Relaxed structures: W3AlMo2N6

Shear strain was applied to W3AlMo2N6 between [001] and [010]. The strain is the decrease of the right angle between them, in hundredths of a radian. Indices refer to the conventional cell of the ordered crystal (Cm). Only the atoms relaxed in the strained cells.

W3AlMo2N6 (Cm), +0.75% shear strain between [001] and [010], relaxed in PBE:
12
Lattice="-0.0107 -2.8533 0 2.529 1.4361 5.6132 -7.4986 -0.0281 0" pbc="T T T"
Al -7.48 -0.027 0.012
N -6.042 -1.448 0.221
N -3.279 -0.009 1.532
Mo -5.49 -0.021 1.874
W -1.743 -1.436 1.96
N -0.124 -0.005 2.105
N -4.873 -1.441 3.53
W -3.249 -0.01 3.647
W 0.517 -1.423 3.745
N -1.7 -1.437 4.065
N 1.063 0.003 5.384
Mo -1.224 -0.006 5.604

W3AlMo2N6 (Cm), +1.5% shear strain between [001] and [010], relaxed in PBE:
12
Lattice="-0.0214 -2.8533 0 2.5344 1.4456 5.6132 -7.4986 -0.0562 0" pbc="T T T"
Al -7.479 -0.053 0.012
N -6.048 -1.47 0.221
N -3.279 -0.019 1.532
Mo -5.49 -0.042 1.874
W -1.749 -1.445 1.96
N -0.124 -0.01 2.105
N -4.878 -1.456 3.53
W -3.249 -0.019 3.647
W 0.511 -1.42 3.745
N -1.705 -1.447 4.065
N 1.062 0.006 5.383
Mo -1.224 -0.011 5.604

W3AlMo2N6 (Cm), +2.25% shear strain between [001] and [010], relaxed in PBE:
12
Lattice="-0.0321 -2.8533 0 2.5397 1.455 5.6132 -7.4986 -0.0844 0" pbc="T T T"
Al -7.511 -2.933 0.012
N -6.052 -1.491 0.221
N -3.279 -0.028 1.533
Mo -5.491 -0.063 1.874
W -1.754 -1.455 1.96
N -0.124 -0.015 2.105
N -4.884 -1.47 3.531
W -3.249 -0.029 3.647
W 0.506 -1.416 3.745
N -1.71 -1.457 4.064
N 1.062 0.01 5.383
Mo -1.224 -0.017 5.604
